Relaxed structures from a DFT study of interstitial Cl in BN (P63/mmc)

They can include metastable forms and reference structures, such as a clean host or a free molecule. Learned potentials proposed many of the starting structures, and made any amorphous part.

A periodic cell (B100ClN100, charge -1), relaxed in r2SCAN+rVV10:
201
Lattice="12.5026 0 0 6.2513 10.8276 0 0 0 13.0573" pbc="T T T"
Cl 17.505 10.105 0.05
B 5.002 1.441 1.63
N 5.003 2.887 1.618
B 3.75 3.61 1.642
B 6.255 3.61 1.63
N 8.753 5.052 1.626
N 11.254 5.052 1.628
N 13.754 5.052 1.639
B 10.003 5.774 1.617
B 12.504 5.774 1.627
N 10.002 7.218 1.617
N 12.504 7.219 1.626
B 11.253 7.94 1.615
N 11.252 9.384 1.624
N 3.748 0.72 1.662
N 6.257 0.72 1.656
B 2.488 1.435 1.733
B 7.517 1.435 1.723
N 2.499 2.884 1.675
N 7.506 2.884 1.655
B 8.757 3.606 1.678
B 11.254 3.608 1.738
B 13.751 3.606 1.695
N 3.753 5.056 1.673
N 6.252 5.056 1.662
B 5.002 5.79 1.733
B 7.502 5.779 1.679
B 15.005 5.779 1.692
B 8.751 7.94 1.725
B 13.754 7.941 1.733
B 9.998 10.103 1.677
B 12.507 10.103 1.678
N 10.003 2.89 1.787
N 12.505 2.89 1.798
N 7.505 7.216 1.783
N 15.001 7.216 1.794
N 8.755 9.382 1.781
N 13.75 9.383 1.785
N 1.246 0.718 1.902
N 8.758 0.718 1.893
N 5.001 7.224 1.901
B 10.017 1.448 1.981
B 12.489 1.447 1.988
B 6.263 7.949 1.981
B 16.243 7.95 1.986
B 7.499 10.091 1.981
B 15.007 10.091 1.98
B 17.504 10.105 1.964
N 11.253 0.766 2.232
N 6.292 9.36 2.23
N 16.214 9.361 2.232
B 3.75 0.724 4.923
B 6.25 0.723 4.92
N 5.001 1.444 4.907
N 7.498 1.445 4.945
B 2.501 2.887 4.931
B 5.001 2.888 4.902
B 7.501 2.886 4.919
N 3.751 3.609 4.912
N 6.251 3.609 4.906
N 8.751 3.608 4.926
N 11.252 3.609 4.94
N 13.753 3.61 4.935
B 3.751 5.053 4.928
B 6.25 5.052 4.922
B 8.751 5.051 4.908
B 11.253 5.051 4.904
B 13.754 5.053 4.918
N 5.001 5.772 4.949
N 7.501 5.773 4.93
N 10.002 5.774 4.894
N 12.503 5.775 4.9
N 15.003 5.774 4.932
B 10 7.219 4.897
B 12.503 7.22 4.901
N 8.751 7.94 4.931
N 11.251 7.94 4.891
N 13.753 7.94 4.936
B 11.25 9.385 4.907
N 10.001 10.107 4.924
N 12.5 10.106 4.93
B 1.25 0.722 4.988
B 8.75 0.722 4.983
B 11.252 0.72 4.994
N 2.501 1.445 4.951
N 9.997 1.445 5.007
N 12.505 1.445 5.01
B 10.002 2.884 4.955
B 12.503 2.884 4.96
B 5 7.218 4.984
B 7.498 7.219 4.95
B 15.006 7.219 4.956
N 6.25 7.936 5.004
N 16.253 7.937 5.006
B 6.249 9.385 4.992
B 8.749 9.386 4.951
B 13.754 9.386 4.952
B 16.254 9.385 4.992
N 7.504 10.108 5.005
N 14.999 10.108 5.006
N 17.502 10.106 5.029
N 11.253 0.727 7.984
B 10.005 1.444 8.035
B 12.503 1.442 8.036
N 5.003 7.218 8.048
B 6.254 7.942 8.033
B 16.254 7.942 8.03
N 6.257 9.382 7.982
N 16.25 9.382 7.982
B 7.503 10.104 8.034
B 15.004 10.105 8.035
B 17.505 10.106 8.004
N 1.253 0.722 8.054
N 3.754 0.721 8.131
N 6.253 0.721 8.13
N 8.752 0.723 8.052
B 2.501 1.441 8.104
B 5.003 1.443 8.147
B 7.504 1.443 8.107
N 2.503 2.887 8.13
N 7.504 2.888 8.132
N 10.004 2.89 8.079
N 12.505 2.888 8.082
B 3.752 3.61 8.144
B 6.253 3.61 8.146
B 8.755 3.61 8.117
B 11.255 3.609 8.094
B 13.754 3.608 8.12
N 3.752 5.053 8.125
N 6.253 5.053 8.127
N 8.753 5.054 8.132
N 11.255 5.053 8.13
N 13.755 5.053 8.129
B 5.002 5.777 8.102
B 7.503 5.776 8.116
B 10.005 5.774 8.132
B 12.505 5.774 8.131
B 15.005 5.776 8.114
N 7.504 7.217 8.076
N 10.004 7.218 8.129
N 12.504 7.218 8.128
N 15.004 7.218 8.075
B 8.753 7.94 8.091
B 11.254 7.939 8.13
B 13.755 7.939 8.09
N 8.756 9.383 8.076
N 11.255 9.383 8.131
N 13.752 9.382 8.077
B 10.004 10.104 8.116
B 12.505 10.104 8.117
N 5.003 2.887 8.155
N 17.503 10.106 10.594
B 11.252 0.71 10.921
B 6.24 9.39 10.919
B 16.264 9.39 10.918
N 10.003 1.444 11.076
N 12.501 1.443 11.075
N 6.25 7.941 11.072
N 16.252 7.941 11.069
N 7.5 10.105 11.076
N 15.004 10.106 11.076
B 1.246 0.72 11.155
B 8.756 0.72 11.158
B 5 7.223 11.15
N 2.494 1.44 11.331
N 7.508 1.44 11.338
B 10.004 2.876 11.266
B 12.5 2.876 11.261
N 11.252 3.605 11.319
N 5 5.781 11.325
B 7.491 7.226 11.265
B 15.011 7.226 11.256
N 8.746 7.942 11.323
N 13.756 7.943 11.315
B 8.74 9.387 11.267
B 13.764 9.388 11.264
B 3.747 0.721 11.386
B 6.256 0.721 11.389
N 5.001 1.442 11.435
B 2.497 2.884 11.38
B 5.001 2.888 11.437
B 7.504 2.885 11.389
N 3.749 3.61 11.425
N 6.252 3.61 11.432
N 8.755 3.606 11.378
N 13.749 3.605 11.368
B 11.251 5.049 11.398
B 3.751 5.057 11.376
B 6.249 5.057 11.383
B 8.75 5.053 11.405
B 13.754 5.052 11.393
N 7.498 5.78 11.377
N 10.001 5.774 11.419
N 12.502 5.774 11.41
N 15.004 5.779 11.362
B 9.997 7.221 11.401
B 12.505 7.221 11.395
N 11.251 7.941 11.417
B 11.252 9.386 11.404
N 9.996 10.105 11.377
N 12.507 10.105 11.379

A periodic cell (B100ClN100, charge +1), relaxed in r2SCAN+rVV10:
201
Lattice="12.5026 0 0 6.2513 10.8276 0 0 0 13.0573" pbc="T T T"
N 1.255 0.721 1.519
N 3.758 0.722 1.532
B 2.506 1.44 1.516
B 12.507 1.444 1.536
N 2.507 2.889 1.522
N 12.507 2.888 1.526
B 3.758 3.611 1.54
B 13.754 3.612 1.52
N 13.759 5.056 1.542
N 6.258 0.723 1.592
N 8.758 0.723 1.616
N 11.258 0.722 1.577
B 5.009 1.442 1.559
B 7.509 1.444 1.607
B 10.008 1.444 1.598
N 5.008 2.889 1.577
N 7.508 2.889 1.617
N 10.008 2.888 1.604
B 6.261 3.612 1.6
B 8.759 3.611 1.619
B 11.257 3.611 1.575
N 3.757 5.055 1.579
N 6.258 5.055 1.613
N 8.758 5.054 1.632
N 11.259 5.054 1.597
B 5.01 5.778 1.595
B 7.51 5.777 1.623
B 10.008 5.777 1.62
B 12.507 5.777 1.58
B 15.007 5.779 1.565
N 5.008 7.22 1.611
N 7.508 7.22 1.623
N 10.008 7.22 1.624
N 12.509 7.22 1.606
N 15.009 7.221 1.595
B 6.259 7.942 1.609
B 8.758 7.941 1.611
B 11.258 7.941 1.611
B 13.758 7.942 1.603
B 16.26 7.942 1.604
N 6.257 9.385 1.591
N 8.758 9.385 1.581
N 11.259 9.385 1.598
N 13.759 9.385 1.614
N 16.26 9.385 1.613
B 7.507 10.105 1.559
B 10.009 10.104 1.567
B 12.509 10.106 1.6
B 15.01 10.107 1.613
B 17.51 10.107 1.592
N 2.482 1.416 4.408
B 2.433 2.851 4.363
N 13.716 3.611 4.415
B 1.234 0.707 4.609
B 3.738 0.709 4.593
B 5.027 2.86 4.625
B 12.48 2.885 4.62
N 3.726 3.598 4.552
B 3.738 5.093 4.624
B 13.732 5.052 4.603
N 4.994 1.435 4.655
N 12.495 1.442 4.692
N 14.989 5.777 4.657
B 6.249 0.715 4.804
B 11.248 0.721 4.825
N 6.239 3.603 4.768
N 11.244 3.608 4.791
B 6.245 5.051 4.803
B 11.244 5.051 4.821
N 4.987 5.771 4.76
N 12.497 5.771 4.779
B 4.993 7.223 4.833
B 14.993 7.223 4.802
B 6.244 9.383 4.841
B 8.744 9.38 4.8
B 11.246 9.384 4.849
N 7.494 10.102 4.767
N 9.994 10.107 4.764
B 8.748 0.72 4.896
N 7.493 1.442 4.87
N 9.998 1.442 4.883
B 7.5 2.882 4.851
B 9.996 2.885 4.868
N 8.743 3.607 4.901
B 8.745 5.051 4.894
N 7.489 5.77 4.885
N 9.995 5.772 4.897
B 7.494 7.217 4.881
B 9.996 7.217 4.891
B 12.497 7.217 4.855
N 6.243 7.938 4.874
N 8.744 7.939 4.881
N 11.247 7.94 4.894
N 13.747 7.939 4.868
N 16.246 7.938 4.857
B 13.749 9.384 4.89
B 16.248 9.385 4.887
N 12.496 10.105 4.867
N 14.998 10.105 4.907
N 17.499 10.105 4.867
Cl 3.133 3.251 6.523
N 10.009 7.22 8.146
N 8.76 0.725 8.157
N 11.267 0.727 8.168
B 7.512 1.446 8.234
B 10.011 1.446 8.16
N 10.012 2.89 8.155
B 8.759 3.612 8.188
B 11.256 3.615 8.203
N 8.758 5.055 8.172
N 11.262 5.056 8.183
B 7.508 5.776 8.23
B 10.007 5.777 8.158
B 12.507 5.782 8.247
N 7.508 7.219 8.187
N 12.511 7.22 8.183
B 6.26 7.941 8.213
B 8.758 7.94 8.166
B 11.258 7.94 8.161
B 13.761 7.941 8.202
N 6.261 9.386 8.179
N 8.761 9.387 8.195
N 11.26 9.385 8.182
N 13.76 9.385 8.156
N 16.263 9.386 8.171
B 7.511 10.102 8.22
B 10.014 10.102 8.249
B 12.51 10.108 8.196
B 15.011 10.107 8.161
B 17.513 10.107 8.172
N 1.266 0.726 8.293
N 6.258 0.727 8.274
B 12.511 1.446 8.251
N 7.511 2.889 8.264
N 12.517 2.894 8.286
N 5.01 7.222 8.287
N 15.013 7.218 8.288
B 16.263 7.944 8.252
N 3.766 0.721 8.394
B 2.515 1.405 8.429
B 6.275 3.612 8.435
B 13.73 3.636 8.428
N 6.26 5.055 8.364
N 13.762 5.062 8.396
B 5.018 5.789 8.446
B 5.023 1.445 8.451
N 2.527 2.899 8.506
B 15.018 5.788 8.46
N 5.038 2.885 8.64
N 3.771 5.08 8.646
B 3.818 3.644 8.692
B 8.748 0.72 11.434
B 11.246 0.72 11.431
N 9.997 1.443 11.423
N 12.497 1.442 11.442
B 9.996 2.886 11.437
N 11.247 3.608 11.439
B 11.247 5.053 11.447
N 9.997 5.774 11.438
B 9.997 7.218 11.44
N 8.747 7.939 11.441
N 11.247 7.939 11.437
B 6.246 9.383 11.446
B 8.747 9.382 11.449
B 11.248 9.382 11.449
B 13.749 9.383 11.441
B 16.248 9.383 11.442
N 7.497 10.104 11.444
N 12.498 10.104 11.446
N 14.998 10.105 11.429
N 17.499 10.105 11.432
B 1.243 0.719 11.46
B 3.748 0.718 11.489
B 6.249 0.72 11.474
N 2.495 1.442 11.478
N 4.997 1.441 11.513
N 7.497 1.442 11.458
B 2.495 2.886 11.515
B 5.001 2.885 11.535
B 7.498 2.886 11.48
B 12.495 2.885 11.456
N 3.746 3.608 11.534
N 6.248 3.609 11.529
N 8.747 3.609 11.452
N 13.748 3.608 11.479
B 3.747 5.057 11.539
B 6.249 5.053 11.52
B 8.747 5.053 11.457
B 13.747 5.055 11.495
N 4.998 5.775 11.536
N 7.497 5.774 11.479
N 12.497 5.774 11.46
N 14.997 5.775 11.521
B 4.997 7.219 11.495
B 7.497 7.218 11.462
B 12.498 7.219 11.452
B 14.998 7.22 11.485
N 6.247 7.94 11.463
N 13.748 7.94 11.454
N 16.249 7.94 11.472
N 9.997 10.104 11.459

A periodic cell (B100ClN100, net moment 1 μB), relaxed in r2SCAN+rVV10:
201
Lattice="12.5026 0 0 6.2513 10.8276 0 0 0 13.0573" pbc="T T T"
B 5.002 1.442 1.633
N 5.002 2.887 1.621
B 3.751 3.609 1.642
B 6.254 3.609 1.633
N 8.752 5.052 1.636
N 11.254 5.05 1.64
N 13.755 5.052 1.643
B 10.002 5.774 1.631
B 12.504 5.774 1.638
N 10.001 7.219 1.635
N 12.506 7.22 1.64
B 11.253 7.941 1.63
N 11.253 9.385 1.635
N 3.748 0.721 1.664
N 6.257 0.72 1.661
B 2.494 1.439 1.729
B 7.51 1.439 1.722
N 2.499 2.884 1.671
N 7.506 2.884 1.659
B 8.755 3.606 1.68
B 11.253 3.607 1.734
B 13.751 3.606 1.691
N 3.753 5.056 1.673
N 6.251 5.055 1.667
B 5.003 5.782 1.733
B 7.501 5.777 1.684
B 15.006 5.777 1.691
B 8.751 7.941 1.73
B 13.755 7.941 1.736
B 9.999 10.105 1.679
B 12.507 10.104 1.682
N 10.004 2.883 1.777
N 12.502 2.884 1.783
N 7.5 7.221 1.779
N 15.007 7.221 1.786
N 8.749 9.384 1.775
N 13.757 9.384 1.779
N 1.246 0.719 1.891
N 8.758 0.718 1.887
N 5.002 7.223 1.899
B 10.007 1.447 1.964
B 12.499 1.447 1.968
B 6.258 7.94 1.972
B 16.249 7.941 1.974
B 7.504 10.1 1.966
B 15.002 10.1 1.968
N 11.253 0.746 2.2
N 6.275 9.371 2.204
N 16.233 9.371 2.205
B 17.505 10.106 2.19
B 3.75 0.723 4.934
B 6.25 0.722 4.932
N 5 1.444 4.916
B 2.501 2.888 4.936
B 5.001 2.888 4.914
B 7.501 2.888 4.936
N 3.751 3.609 4.918
N 6.251 3.609 4.917
N 8.752 3.61 4.939
N 11.252 3.609 4.947
N 13.753 3.609 4.936
B 3.751 5.053 4.936
B 6.251 5.052 4.933
B 8.751 5.053 4.921
B 11.252 5.053 4.914
B 13.753 5.053 4.923
N 7.501 5.774 4.937
N 10.002 5.775 4.907
N 12.503 5.775 4.907
N 15.003 5.775 4.935
B 10.002 7.219 4.912
B 12.503 7.219 4.912
N 8.751 7.94 4.947
N 11.252 7.94 4.905
N 13.753 7.941 4.947
B 11.252 9.384 4.92
N 10.002 10.106 4.936
N 12.502 10.106 4.936
B 1.251 0.722 5.002
B 8.751 0.723 5.001
B 11.252 0.723 5.032
N 2.501 1.445 4.955
N 7.5 1.444 4.957
N 10 1.446 5.02
N 12.504 1.445 5.02
B 10.002 2.888 4.968
B 12.503 2.887 4.968
N 5.001 5.774 4.957
B 5 7.217 5.001
B 7.501 7.218 4.967
B 15.003 7.218 4.966
N 6.251 7.938 5.021
N 16.252 7.939 5.02
B 6.252 9.383 5.03
B 8.752 9.384 4.966
B 13.752 9.385 4.967
B 16.252 9.384 5.03
N 7.503 10.106 5.02
N 15 10.107 5.021
N 17.503 10.106 5.057
N 11.253 0.725 8.035
N 6.255 9.383 8.033
N 16.252 9.383 8.032
B 17.505 10.106 8.03
N 1.253 0.722 8.075
N 3.753 0.721 8.138
N 6.253 0.721 8.138
N 8.752 0.723 8.075
B 2.503 1.443 8.114
B 7.502 1.445 8.118
B 10.002 1.446 8.065
B 12.505 1.445 8.065
N 2.503 2.887 8.135
N 7.503 2.889 8.14
N 10.003 2.889 8.096
N 12.505 2.888 8.098
B 3.752 3.61 8.147
B 6.253 3.61 8.149
B 8.754 3.611 8.126
B 11.254 3.61 8.107
B 13.755 3.609 8.126
N 3.752 5.053 8.131
N 6.253 5.053 8.134
N 8.753 5.054 8.139
N 11.254 5.053 8.138
N 13.755 5.053 8.134
B 5.002 5.775 8.112
B 7.503 5.775 8.125
B 10.004 5.774 8.14
B 12.504 5.774 8.137
B 15.004 5.774 8.121
N 5.002 7.218 8.069
N 7.504 7.218 8.094
N 10.004 7.218 8.137
N 12.504 7.217 8.135
N 15.004 7.218 8.091
B 6.254 7.939 8.063
B 8.754 7.939 8.107
B 11.254 7.939 8.137
B 13.754 7.939 8.106
B 16.253 7.939 8.059
N 8.755 9.383 8.093
N 11.254 9.383 8.138
N 13.753 9.383 8.095
B 7.506 10.105 8.063
B 10.005 10.105 8.124
B 12.503 10.105 8.126
B 15.001 10.106 8.065
B 5.003 1.444 8.151
N 5.003 2.888 8.159
N 17.503 10.108 10.694
B 11.252 0.746 10.958
B 6.271 9.373 10.954
B 16.233 9.373 10.953
N 10 1.451 11.095
N 12.505 1.45 11.093
N 6.255 7.935 11.082
N 16.248 7.935 11.078
N 7.508 10.105 11.089
N 14.996 10.106 11.09
B 1.252 0.723 11.163
B 8.75 0.723 11.168
B 5 7.217 11.152
N 2.496 1.441 11.333
N 7.507 1.441 11.342
B 10.002 2.887 11.279
B 12.502 2.887 11.273
N 11.252 3.608 11.332
N 5 5.78 11.324
B 7.5 7.22 11.271
B 15.004 7.219 11.261
N 8.749 7.942 11.333
N 13.754 7.942 11.323
B 8.75 9.385 11.275
B 13.754 9.385 11.273
B 3.749 0.721 11.387
B 6.254 0.721 11.392
N 5.001 1.442 11.436
B 2.499 2.886 11.382
B 5.001 2.888 11.435
B 7.503 2.886 11.392
N 3.75 3.61 11.425
N 6.252 3.61 11.434
N 8.753 3.608 11.385
N 13.751 3.608 11.374
B 3.75 5.055 11.375
B 6.25 5.056 11.383
B 8.751 5.054 11.412
B 11.252 5.052 11.408
B 13.752 5.053 11.399
N 7.5 5.778 11.381
N 10.001 5.775 11.429
N 12.502 5.775 11.42
N 15.003 5.777 11.365
B 10 7.22 11.411
B 12.503 7.22 11.404
N 11.252 7.941 11.426
B 11.252 9.385 11.411
N 9.999 10.105 11.381
N 12.505 10.106 11.384
Cl 17.508 10.082 12.994

A periodic cell (B48ClN48, charge -1), relaxed in r2SCAN+rVV10 with forces of up to 0.20 eV/Å left:
97
Lattice="3.7508 -6.4965 6.5286 -7.5016 0 6.5286 -5.001 -8.662 0" pbc="T T T"
B -3.753 -9.364 1.641
N -3.743 -7.917 1.645
N -6.244 -7.92 1.737
B -4.992 -7.197 1.68
B -2.491 -7.185 1.656
N -4.989 -5.753 1.692
N -2.489 -5.742 1.786
B -1.236 -5.017 1.828
B 0.004 -2.868 1.838
N -0.001 -1.42 1.8
B -3.747 -5.028 1.864
B -1.251 -0.697 1.904
N -3.756 -3.6 2.064
N -1.227 -3.59 2.061
B -2.494 -2.859 2.074
N -2.494 -1.395 2.138
N -1.29 -9.375 4.505
B -1.292 -7.93 4.621
N -0.044 -7.215 4.561
B -2.528 -10.095 4.73
N -2.536 -11.541 4.758
N -2.538 -7.215 4.821
B -7.552 -5.756 4.762
B -0.035 -5.786 4.767
N 1.213 -5.051 4.785
N -6.297 -5.04 4.819
B -6.304 -3.594 4.762
B -3.786 -12.268 4.858
N -3.779 -9.378 4.888
B -8.794 -7.925 4.9
B -3.789 -7.934 4.889
N -7.545 -7.2 4.897
N -5.04 -7.207 4.936
B -5.045 -5.763 4.915
B -2.537 -5.772 4.909
N -1.283 -5.056 4.923
N -5.052 -2.876 4.921
B -5.046 -1.431 4.909
N -5.033 -11.544 4.975
B -7.541 -10.095 5.035
B -5.035 -10.097 4.985
N -8.797 -9.369 4.994
N -6.288 -9.373 5.025
B -6.293 -7.929 4.971
N -3.79 -5.047 4.962
B -3.797 -3.6 4.982
B -1.285 -3.609 4.99
N -2.54 -2.882 5.04
Cl 1.247 -9.215 6.246
N -4.997 -5.747 8.031
B -3.745 -5.031 8.033
N -3.753 -3.589 8.012
N -6.244 -12.251 8.079
N -3.733 -12.253 8.084
B -7.5 -11.517 8.057
B -4.987 -11.517 8.094
B -2.486 -11.525 8.15
N -10.01 -10.083 8.058
N -7.518 -10.091 8.127
B -8.746 -9.362 8.082
B -3.742 -9.368 8.125
N -8.75 -7.91 8.122
N -6.246 -7.9 8.148
N -3.738 -7.917 8.107
B -7.486 -7.19 8.129
B -5.005 -7.198 8.085
N -2.489 -5.755 8.086
B -6.248 -5.027 8.116
B -1.237 -5.03 8.12
B -5.004 -2.864 8.069
B -3.74 -13.691 8.191
N -4.976 -10.091 8.158
N -2.476 -10.083 8.154
B -2.486 -7.202 8.152
N 0.012 -5.756 8.233
N -7.502 -5.738 8.157
N -6.255 -3.583 8.168
N -1.235 -7.922 8.311
B -1.233 -9.37 8.354
B 0.015 -7.194 8.413
B -6.251 -9.361 8.543
N -6.286 -9.383 10.271
B -7.54 -10.096 10.825
B -5.048 -10.092 10.878
N -7.539 -11.537 11.025
B -6.289 -7.981 10.983
B -6.291 -12.261 11.126
N -5.042 -11.537 11.072
N -3.788 -9.373 11.061
B -3.786 -7.927 11.135
N -5.032 -7.212 11.058
B -8.786 -12.257 11.197
B -5.043 -5.78 11.214
B -7.543 -14.423 11.298
N -8.791 -13.704 11.253
N -6.291 -13.697 11.314
N -2.541 -7.206 11.318

A periodic cell (B48ClN48, charge -1), relaxed in r2SCAN+rVV10 with forces of up to 0.16 eV/Å left:
97
Lattice="3.7508 -6.4965 6.5286 -7.5016 0 6.5286 -5.001 -8.662 0" pbc="T T T"
B -0.003 -2.891 1.547
B -1.266 -5.051 1.598
N -1.264 -3.607 1.607
B -3.762 -9.386 1.668
B -2.518 -7.217 1.72
N -2.519 -5.77 1.712
B -3.773 -5.046 1.748
N -3.771 -3.602 1.698
B -2.516 -2.884 1.67
N -2.521 -1.44 1.684
N -0.015 -1.446 1.672
B -1.268 -0.721 1.73
N -6.28 -7.939 1.8
N -3.766 -7.943 1.791
B -5.023 -7.216 1.788
N -5.027 -5.765 1.8
N -5.03 -7.187 4.746
N -6.29 -5.012 4.746
N -3.777 -5.014 4.702
B -3.783 -3.569 4.733
N -5.04 -2.839 4.747
N -2.525 -2.848 4.726
B -7.535 -10.068 4.789
N -6.279 -9.35 4.803
B -6.283 -7.904 4.792
B -3.776 -7.91 4.782
N -2.524 -7.188 4.767
B -7.538 -5.736 4.837
B -5.03 -5.737 4.751
B -2.524 -5.738 4.761
N -1.265 -5.016 4.782
B -6.289 -3.565 4.782
B -1.272 -3.574 4.792
N -5.02 -11.518 4.89
B -5.025 -10.074 4.851
N -3.773 -9.357 4.871
N -8.788 -9.344 4.866
B -1.277 -7.909 4.876
N -7.539 -7.182 4.851
N -0.027 -7.182 4.94
B -5.044 -1.398 4.899
B -2.527 -10.084 5.018
N -1.28 -9.354 4.978
B -8.794 -7.901 4.959
B -0.018 -5.734 4.957
B -3.778 -12.239 5.107
B -0.033 -10.08 5.057
N -2.53 -11.516 5.226
N -10.034 -7.185 5.175
N 1.22 -5.018 5.183
B 2.479 -5.735 5.347
B -1.281 -12.249 5.392
N -5.059 -5.791 7.521
N -3.77 -3.55 7.511
N -2.479 -5.79 7.571
B -7.535 -11.536 7.776
B -5.032 -7.2 7.78
B -2.507 -7.198 7.835
B -6.27 -5.06 7.771
B -1.275 -5.062 7.849
B -3.776 -5.037 7.804
B -5.003 -2.873 7.788
N -6.278 -12.267 7.905
N -3.771 -7.922 7.905
N -6.265 -3.604 7.867
N -10.02 -10.101 8.034
N -7.522 -10.096 7.959
B -8.77 -9.378 8.05
B -6.273 -9.375 8.007
N -6.274 -7.934 7.962
B -7.52 -7.212 8.033
N -7.524 -5.769 7.987
B -5.038 -11.547 8.085
N -5.023 -10.096 8.073
B -3.774 -9.359 8.077
N -1.271 -7.934 8.059
B -0.023 -7.212 8.128
N -0.026 -5.769 8.101
B -3.782 -13.712 8.234
N -3.783 -12.264 8.228
N -2.527 -10.091 8.194
B -1.273 -9.371 8.174
N -8.769 -7.935 8.158
B -2.531 -11.538 8.268
Cl -3.811 -5.007 9.708
N -3.789 -9.339 11.403
N -5.04 -11.515 11.459
B -5.036 -10.069 11.453
N -6.286 -9.349 11.505
B -6.279 -7.9 11.553
B -3.785 -7.9 11.592
N -2.534 -7.18 11.646
B -6.284 -12.238 11.654
N -5.033 -7.183 11.71
B -7.544 -14.399 11.849
N -7.533 -11.516 11.763
N -8.781 -13.686 12.208

A periodic cell (B100ClN100, charge -1), relaxed in r2SCAN+rVV10 with forces of up to 0.13 eV/Å left:
201
Lattice="12.5026 0 0 6.2513 10.8276 0 0 0 13.0573" pbc="T T T"
N 3.757 0.702 1.62
B 2.507 1.425 1.635
B 5.008 1.424 1.632
N 8.759 5.035 1.649
B 10.009 5.757 1.644
N 10.009 7.2 1.644
N 8.758 9.366 1.646
N 11.259 9.363 1.649
B 10.009 10.086 1.629
N 1.257 0.704 1.655
N 6.259 0.702 1.651
N 8.759 0.706 1.716
N 11.259 0.706 1.719
B 7.509 1.425 1.675
B 10.009 1.426 1.702
B 12.508 1.425 1.673
N 2.507 2.868 1.652
N 5.008 2.868 1.65
N 7.51 2.869 1.653
N 10.009 2.87 1.66
N 12.51 2.869 1.657
B 3.758 3.592 1.681
B 6.259 3.591 1.666
B 8.759 3.592 1.653
B 11.259 3.591 1.654
B 13.76 3.592 1.665
N 3.757 5.034 1.733
N 6.26 5.033 1.709
N 11.259 5.035 1.651
N 13.758 5.034 1.706
B 5.008 5.758 1.749
B 7.508 5.757 1.69
B 12.51 5.757 1.688
N 7.51 7.2 1.701
N 12.505 7.199 1.706
B 6.256 7.92 1.749
B 8.758 7.921 1.661
B 11.259 7.919 1.655
N 6.258 9.366 1.736
N 13.758 9.366 1.737
B 7.506 10.087 1.679
B 12.51 10.085 1.673
B 15.008 5.759 1.75
N 5.011 7.198 1.801
N 15.004 7.199 1.801
B 13.758 7.92 1.751
B 16.259 7.921 1.782
N 16.259 9.37 1.809
B 15.01 10.088 1.759
B 17.508 10.088 1.76
B 8.749 0.731 4.838
B 11.25 0.731 4.832
N 3.747 3.62 4.833
N 13.749 3.621 4.849
B 3.747 5.066 4.796
B 6.245 5.067 4.836
B 13.753 5.066 4.824
N 4.998 5.784 4.779
N 12.5 5.787 4.842
N 15 5.783 4.772
B 4.996 7.232 4.795
B 7.497 7.233 4.829
B 12.502 7.232 4.828
B 15.002 7.231 4.791
N 6.251 7.954 4.781
N 13.747 7.954 4.778
N 16.25 7.952 4.757
B 6.247 9.397 4.801
B 13.749 9.396 4.802
B 16.25 9.393 4.797
N 7.5 10.119 4.833
N 12.497 10.12 4.837
N 14.996 10.12 4.783
N 17.503 10.12 4.78
B 1.248 0.734 4.856
B 3.747 0.734 4.88
B 6.248 0.735 4.86
N 2.497 1.456 4.872
N 4.997 1.456 4.879
N 7.498 1.458 4.858
N 9.999 1.455 4.853
N 12.5 1.456 4.855
B 2.498 2.9 4.854
B 4.996 2.9 4.865
B 7.497 2.901 4.883
B 9.998 2.898 4.887
B 12.5 2.899 4.869
N 6.246 3.621 4.865
N 8.748 3.622 4.895
N 11.249 3.621 4.886
B 8.747 5.066 4.889
B 11.251 5.066 4.88
N 7.498 5.787 4.854
N 9.999 5.787 4.888
B 9.999 7.231 4.875
N 8.75 7.954 4.857
N 11.248 7.952 4.851
B 8.748 9.398 4.86
B 11.25 9.396 4.861
N 9.999 10.118 4.875
N 16.26 9.413 7.544
N 5.047 7.179 7.567
N 14.969 7.179 7.551
B 5.017 5.768 7.814
B 14.998 5.768 7.799
B 6.254 7.909 7.811
B 13.761 7.909 7.797
B 16.258 7.925 7.819
B 15.023 10.094 7.796
B 17.495 10.094 7.796
N 3.756 5.042 7.891
N 6.251 9.364 7.888
N 13.765 9.364 7.881
N 8.757 0.709 7.993
N 11.258 0.709 7.987
B 10.008 1.426 8.046
N 6.259 5.035 8.012
N 13.756 5.034 7.984
B 12.509 5.758 8.041
N 7.51 7.2 8.008
N 12.505 7.199 7.988
N 1.254 0.702 8.114
N 6.26 0.702 8.124
B 2.504 1.427 8.147
B 7.511 1.425 8.103
B 12.505 1.424 8.091
N 2.508 2.873 8.114
N 5.006 2.874 8.128
N 12.509 2.87 8.144
B 3.757 3.608 8.057
B 6.256 3.598 8.115
B 13.759 3.596 8.09
N 11.259 5.036 8.149
B 7.506 5.758 8.063
B 8.753 7.921 8.106
B 11.262 7.921 8.1
N 8.754 9.366 8.122
N 11.263 9.366 8.121
B 7.493 10.08 8.055
B 12.523 10.08 8.054
N 3.757 0.705 8.167
B 5.009 1.427 8.156
N 7.507 2.871 8.162
N 10.008 2.87 8.154
B 8.757 3.592 8.17
B 11.258 3.592 8.152
N 8.757 5.036 8.168
B 10.008 5.758 8.166
N 10.008 7.202 8.155
B 10.009 10.086 8.154
Cl 16.243 7.943 9.731
B 3.747 0.734 11.405
N 2.494 1.456 11.418
N 4.998 1.456 11.41
B 7.496 2.898 11.441
B 12.499 2.898 11.448
N 8.747 3.621 11.428
N 11.248 3.621 11.436
B 8.743 5.067 11.441
B 11.252 5.067 11.446
N 9.998 5.787 11.424
B 9.998 7.232 11.437
N 9.997 10.116 11.409
B 1.243 0.73 11.465
B 6.25 0.73 11.455
N 7.5 1.451 11.47
N 9.998 1.451 11.533
N 12.495 1.451 11.48
B 2.497 2.903 11.463
B 4.996 2.903 11.458
B 9.997 2.895 11.452
N 3.746 3.627 11.511
N 6.245 3.625 11.466
N 13.75 3.625 11.476
N 7.492 5.789 11.515
N 12.502 5.789 11.524
N 8.742 7.952 11.461
N 11.253 7.951 11.464
B 8.743 9.395 11.455
B 11.253 9.394 11.456
N 7.49 10.114 11.511
N 12.505 10.113 11.507
B 8.75 0.722 11.584
B 11.245 0.722 11.589
B 6.238 5.072 11.574
B 13.757 5.072 11.583
B 7.485 7.234 11.57
B 12.509 7.234 11.578
B 3.746 5.069 11.689
B 6.243 9.393 11.688
B 13.753 9.393 11.689
N 4.997 5.787 11.77
N 14.998 5.787 11.773
N 6.246 7.95 11.766
N 13.749 7.95 11.771
N 15 10.117 11.777
N 17.498 10.117 11.777
B 4.986 7.236 11.924
B 15.009 7.235 11.927
B 16.249 9.383 11.93
N 16.249 7.951 12.251
